Relaxed structures: Ta4Ir

Films of Ta4Ir with (100) faces were cut to different thicknesses. Each has the bulk's composition, and bare surfaces. Indices refer to the conventional cell of the ordered crystal (I4/m). On the cubic axes of the simpler crystal in which Ta and Ir aren't told apart, (100) is of the type {210}. The in-plane lattice was held at the bulk's, and all atoms relaxed.

The (100) surface of Ta4Ir (I4/m), 3.6 Å film, relaxed in r2SCAN (VASP):
5
Lattice="7.1829 0 0 0 3.3256 0 0 0 15.8832" pbc="T T F"
Ta 6.334 1.663 6.803
Ta 1.492 0 7.154
Ir 3.591 1.663 7.942
Ta 5.691 0 8.729
Ta 0.849 1.663 9.08

The (100) surface of Ta4Ir (I4/m), 3.6 Å film, relaxed in PBEsol (GPAW):
5
Lattice="7.1334 0 0 0 3.3102 0 0 0 15.8832" pbc="T T F"
Ta 6.28 1.655 6.808
Ta 1.481 0 7.15
Ir 3.567 1.655 7.942
Ta 5.652 0 8.733
Ta 0.853 1.655 9.075

The (100) surface of Ta4Ir (I4/m), 7.1 Å film, relaxed in r2SCAN (VASP):
10
Lattice="7.1829 0 0 0 3.3256 0 0 0 19.4515" pbc="T T F"
Ta 6.569 1.663 6.622
Ta 1.524 0 7.23
Ir 3.538 1.663 8.076
Ta 5.706 0 8.543
Ta 0.682 1.663 9.388
Ta 2.909 0 10.063
Ta 5.069 1.663 10.909
Ir 0.053 0 11.375
Ta 2.067 1.663 12.222
Ta 4.205 0 12.829

The (100) surface of Ta4Ir (I4/m), 7.1 Å film, relaxed in PBEsol (GPAW):
10
Lattice="7.1334 0 0 0 3.3102 0 0 0 19.4515" pbc="T T F"
Ta 6.507 1.655 6.64
Ta 1.505 0 7.242
Ir 3.513 1.655 8.081
Ta 5.668 0 8.559
Ta 0.681 1.655 9.383
Ta 2.886 0 10.069
Ta 5.032 1.655 10.892
Ir 0.054 0 11.371
Ta 2.062 1.655 12.21
Ta 4.193 0 12.812

The (100) surface of Ta4Ir (I4/m), 10.7 Å film, relaxed in r2SCAN (VASP):
15
Lattice="7.1829 0 0 0 3.3256 0 0 0 23.0199" pbc="T T F"
Ta 6.55 1.663 6.622
Ta 1.506 0 7.203
Ir 3.544 1.663 8.053
Ta 5.72 0 8.568
Ta 0.694 1.663 9.353
Ta 2.889 0 10.039
Ta 5.063 1.663 10.815
Ir 0 0 11.51
Ta 2.12 1.663 12.205
Ta 4.294 0 12.981
Ta 6.489 1.663 13.667
Ta 1.463 0 14.452
Ir 3.638 1.663 14.967
Ta 5.677 0 15.817
Ta 0.633 1.663 16.398

The (100) surface of Ta4Ir (I4/m), 10.7 Å film, relaxed in PBEsol (GPAW):
15
Lattice="7.1334 0 0 0 3.3102 0 0 0 23.0199" pbc="T T F"
Ta 6.488 1.655 6.644
Ta 1.484 0 7.228
Ir 3.517 1.655 8.076
Ta 5.68 0 8.59
Ta 0.691 1.655 9.364
Ta 2.863 0 10.056
Ta 5.024 1.655 10.814
Ir 0 0 11.51
Ta 2.109 1.655 12.206
Ta 4.271 0 12.964
Ta 6.443 1.655 13.656
Ta 1.454 0 14.43
Ir 3.616 1.655 14.944
Ta 5.649 0 15.792
Ta 0.645 1.655 16.376
